ScRu2Si2 (I4/mmm)

This crystal was derived from PuCu2Si2 (I4/mmm) by replacing Cu by Ru, then replacing Pu by Sc.

How was it computed?
PBEsol: plane-wave DFT (VASP), gave the structure
SevenNet-0: machine-learned potential, relaxed for itself
r2SCAN: meta-GGA DFT (VASP), relaxed for itself
BEEF-vdW: plane-wave DFT (VASP), relaxed for itself

Computing times, on virtual CPUs of a shared Intel Xeon server
Method | k-points | One run
PBEsol (VASP) | 5×6×6 | not given
BEEF-vdW (VASP) | 5×6×6 | not given
r2SCAN (VASP) | 5×6×6 | not given
SevenNet-0 | n/a | under 1 s on 1 CPU
PBEsol+DMFT (w2dynamics) | 12×12×12 | 7.9 min on 8 CPUs
One run is the wall time to compute the 10-atom cell from scratch, at fixed geometry with those k-points, plus any analysis of its bands, orbitals and charges, which differs between methods. DMFT's k-points and times are for primitive cells, which can have fewer atoms, and one run covers its bands and all the iterations of its loop.

Optical values are for the mean permittivity over polarisations, from direct transitions, broadened by 0.1 eV or more, and lack excitons, local fields and phonons. They have a k-mesh of their own (8×8×8), which can leave them a few per cent off. Free electrons have Gaussian fillings of 0.2 eV here, and an assumed damping of 0.1 eV. In tests on known metals, the reflectance of orange or red light was typically 5 points off, but up to 30 in coloured ones such as copper and gold. In tests on known crystals, the index and extinction at 193 nm were typically 0.1 off, and at times 0.6. BEEF-vdW is a GGA with nonlocal correlation for dispersion forces, fitted with surface chemistry in mind.

Where are the atoms?
The crystal is tetragonal (I4/mmm). Its 10-atom cell in extended XYZ format, in Å:
10
Lattice="5.7799 0 0 0 5.7799 0 0 2.8899 4.6333" pbc="T T T"
Si 2.89 2.89 3.446
Si 2.89 5.78 1.187
Si 0 5.78 3.446
Si 0 2.89 1.187
Ru 1.445 1.445 2.317
Ru 4.335 1.445 2.317
Ru 4.335 4.335 2.317
Ru 1.445 4.335 2.317
Sc 0 0 0
Sc 2.89 2.89 0

What does the calculation predict?
Formation energy (eV/atom): PBEsol gives −0.816, SevenNet-0 gives −0.867, r2SCAN gives −0.857, BEEF-vdW gives −0.764
Volume per atom (Å³): PBEsol gives 15.48, SevenNet-0 gives 16.02, r2SCAN gives 15.70, BEEF-vdW gives 15.92
Reflectance at 589 nm (%): PBEsol gives 50.1, r2SCAN gives 46.9
Refractive index at 589 nm: PBEsol gives 3.08, r2SCAN gives 3.27
Extinction coefficient at 193 nm: PBEsol gives 2.15, r2SCAN gives 2.12
Bulk modulus (GPa): SevenNet-0 gives 157

It has no band gap in PBEsol, and the states at the Fermi level are mainly Ru d and Sc d. Dynamical mean-field theory (PBEsol+DMFT in w2dynamics; U = 4.7 eV and J = 0.62 eV on Ru d) describes the paramagnet at 600 K. Such results depend on U and J. The paramagnet is a Fermi liquid. It has a mass enhancement of 1.1 and no large unscreened d moment.

What is known of its stability?
At 0 K, SevenNet-0 finds no imaginary vibration in a supercell of 80 atoms.